Crystal record: Cu2InBi (Pmm2)

Cu2InBi was derived from Ni2InBi (Pmm2; itself made from NiSi by substitution) by replacing Ni by Cu.

How was it computed?
VASP relaxed the cell in PBEsol, with PBE PAW potentials (Cu, In_d, Bi_d), a 500 eV cutoff, Gaussian smearing of 0.1 eV. A copy was also relaxed with the hybrid HSE06 (our DFT code), the machine-learned potential PET-OMat-S and r2SCAN (our DFT code).

Computing times, on virtual CPUs of a shared AMD EPYC server
Method | k-points | One run
PBEsol (VASP) | 10×10×7 | not given
r2SCAN (our DFT code) | 10×10×7 | 40 s on 1 CPU
HSE06 (our DFT code) | 8×8×6 | 83 s on 4 CPUs
PET-OMat-S | n/a | under 1 s on 1 CPU
One run is the wall time to compute the 4-atom cell from scratch, at fixed geometry with those k-points, plus any analysis of its bands, orbitals and charges, which differs between methods.

A machine-learned potential finds that this structure, once disturbed, distorts and gains at least 142 meV per atom. The Fermi velocity is from interpolated bands, which at times puts it 10 to 20% too low. HSE06 tends to make a metal's bands too wide and its moments too large, so a GGA is often nearer to measurement. The density of states is a broadened average over interpolated bands, and can be 20% or more from the value at the Fermi level itself.

Where are the atoms?
The crystal is orthorhombic (Pmm2). Its primitive cell in extended XYZ format, in Å:
4
Lattice="3.7485 0 0 0 3.852 0 0 0 5.3889" pbc="T T T"
Cu 0 0 3.579
Cu 1.874 1.926 1.779
In 0 0 0.987
Bi 1.874 1.926 4.433

What does the calculation predict?
Property | PBEsol | HSE06 | PET-OMat-S | r2SCAN
Formation energy (eV/atom) | 0.250 | 0.185 | 0.241 | 0.278
Volume per atom (Å³) | 19.45 | 20.35 | 20.57 | 20.10
Density of states at E_F (states/eV per atom) | 0.35 | 0.26 | n/a | 0.32
Highest phonon at Γ (cm⁻¹) | n/a | 188 | 164 | 184
Mean Fermi velocity (10⁵ m/s) | 9.4 | 11.1 | n/a | 9.9

It has no band gap in PBEsol. It has none in HSE06 either. OptPBE-vdW in the program VASP has no result, as it relaxes the crystal to another structure.

What is known of its stability?
At 0 K, r2SCAN finds it unstable, with imaginary vibration at the zone centre (down to 29i cm⁻¹). In PBEsol it is unstable against its elements.